Crystal record: YScZn6 (P4/mmm)

This crystal was built from YScIn6 (P4/mmm) by replacing In by Zn.

r2SCAN: meta-GGA DFT (VASP), gave the structure
HSE06: hybrid DFT (VASP), at the r2SCAN geometry
PBEsol: plane-wave DFT (Quantum ESPRESSO), relaxed for itself
PET-MAD-S 1.6: machine-learned potential, relaxed for itself

Computing times, on virtual CPUs of a shared Intel Xeon server
Method | k-points | One run
r2SCAN (VASP) | 10×10×5 | not given
r2SCAN (GPAW) | 10×10×5 | 3.3 min on 8 CPUs
PBEsol (Quantum ESPRESSO) | 10×10×5 | not given
mBEEF (VASP) | 10×10×5 | not given
HSE06 (VASP) | 8×8×4 | not given
PET-MAD-S 1.6 | n/a | under 1 s on 1 CPU
One run is the wall time to compute the 8-atom cell from scratch, at fixed geometry with those k-points, plus any analysis of its bands, orbitals and charges, which differs between methods. HSE06 (VASP) takes its exact exchange from every second k-point along each axis.

A machine-learned potential finds that this structure, once disturbed, distorts and gains at least 53 meV per atom. HSE06 tends to make a metal's bands too wide and its moments too large, so a GGA is often nearer to measurement. The density of states is a broadened average over interpolated bands, and can be 20% or more from the value at the Fermi level itself.

data_YScZn6
_symmetry_space_group_name_H-M 'P4/mmm'
_symmetry_Int_Tables_number 123
_cell_length_a 4.173
_cell_length_b 4.173
_cell_length_c 8.123
_cell_angle_alpha 90
_cell_angle_beta 90
_cell_angle_gamma 90
loop_
_atom_site_label
_atom_site_fract_x
_atom_site_fract_y
_atom_site_fract_z
Sc1 0 0 0.5
Y1 0 0 0
Zn1 0.5 0.5 0
Zn2 0.5 0.5 0.5
Zn3 0 0.5 0.2626

Property | r2SCAN | HSE06 | PBEsol | PET-MAD-S 1.6
Formation energy (eV/atom) | −0.237 | n/a | −0.225 | −0.252
Volume per atom (Å³) | 17.68 | n/a | 17.11 | 17.65
Bulk modulus (GPa) | n/a | n/a | n/a | 72
Density of states at E_F (states/eV per atom) | 0.72 | 0.59 | 0.78 | n/a

It has no band gap in r2SCAN, and the states at the Fermi level are mainly Zn p and Sc d. It has none in HSE06 either.

At 0 K, PET-MAD-S 1.6 finds it unstable, with imaginary vibration at the zone centre (down to 47i cm⁻¹).